Relaxed structures: Te

In pure Te, a fraction x of the Te atoms was replaced by Se. Every composition used one cell of 12 atoms, and the atoms and the lattice relaxed.

Te (P3121), relaxed in vdW-DF2 (SIESTA):
{"group": "P3_121", "cell": {"a": 4.733, "c": 6.13}, "sites": [["Te", "3a", 0, 0.2689, "2/3"]]}

Te2Se (C2), relaxed in r2SCAN+D3(BJ) (our DFT code):
{"group": "C2", "cell": {"a": 7.503, "b": 4.475, "c": 5.623, "beta": 91.16}, "sites": [["Se", "2a", 0, 0.7586, 0], ["Te", "4c", 0.1335, 0.1207, 0.3271]]}

Te2Se (C2), relaxed in rVV10 (our DFT code):
{"group": "C2", "cell": {"a": 7.563, "b": 4.463, "c": 5.731, "beta": 90.83}, "sites": [["Se", "2a", 0, 0.7477, 0], ["Te", "4c", 0.1385, 0.1261, 0.327]]}

TeSe (P2), relaxed in r2SCAN+D3(BJ) (our DFT code):
{"group": "P2", "cell": {"a": 5.482, "b": 4.369, "c": 7.768, "beta": 90.95}, "sites": [["Se", "1c", 0.5, 0.2431, 0], ["Se", "2e", 0.1554, 0.3784, 0.3912], ["Te", "1d", 0.5, 0.7502, 0.5], ["Te", "2e", 0.1728, 0.875, 0.8714]]}

TeSe (P2), relaxed in rVV10 (our DFT code):
{"group": "P2", "cell": {"a": 5.637, "b": 4.343, "c": 7.656, "beta": 91.09}, "sites": [["Se", "1c", 0.5, 0.2586, 0], ["Se", "2e", 0.1551, 0.3698, 0.3847], ["Te", "1d", 0.5, 0.759, 0.5], ["Te", "2e", 0.1736, 0.8714, 0.8659]]}

TeSe (P2), relaxed in vdW-DF2 (SIESTA):
{"group": "P2", "cell": {"a": 5.751, "b": 4.529, "c": 7.983, "beta": 91.12}, "sites": [["Se", "1c", 0.5, 0.2573, 0], ["Se", "2e", 0.1554, 0.369, 0.3839], ["Te", "1d", 0.5, 0.7549, 0.5], ["Te", "2e", 0.1728, 0.8749, 0.8675]]}

TeSe11 (C2), relaxed in r2SCAN+D3(BJ) (our DFT code):
{"group": "C2", "cell": {"a": 15.059, "b": 8.657, "c": 5.093, "beta": 90.13}, "sites": [["Se", "2b", 0, 0.1196, 0.5], ["Se", "4c", 0.0567, 0.9524, 0.1658], ["Se", "4c", 0.0587, 0.4348, 0.1575], ["Se", "4c", 0.192, 0.6903, 0.8395], ["Se", "4c", 0.196, 0.1905, 0.8247], ["Se", "4c", 0.2484, 0.859, 0.5058], ["Te", "2b", 0, 0.6263, 0.5]]}

TeSe11 (C2), relaxed in rVV10 (our DFT code):
{"group": "C2", "cell": {"a": 14.768, "b": 8.499, "c": 5.254, "beta": 90.22}, "sites": [["Se", "2b", 0, 0.1257, 0.5], ["Se", "4c", 0.0601, 0.9489, 0.1659], ["Se", "4c", 0.062, 0.4309, 0.1575], ["Se", "4c", 0.1889, 0.688, 0.8383], ["Se", "4c", 0.1927, 0.1871, 0.8242], ["Se", "4c", 0.2489, 0.8662, 0.5048], ["Te", "2b", 0, 0.6322, 0.5]]}

Se (P3121), relaxed in vdW-DF2 (SIESTA):
{"group": "P3_121", "cell": {"a": 4.382, "c": 5.312}, "sites": [["Se", "3a", 0, 0.7599, "2/3"]]}
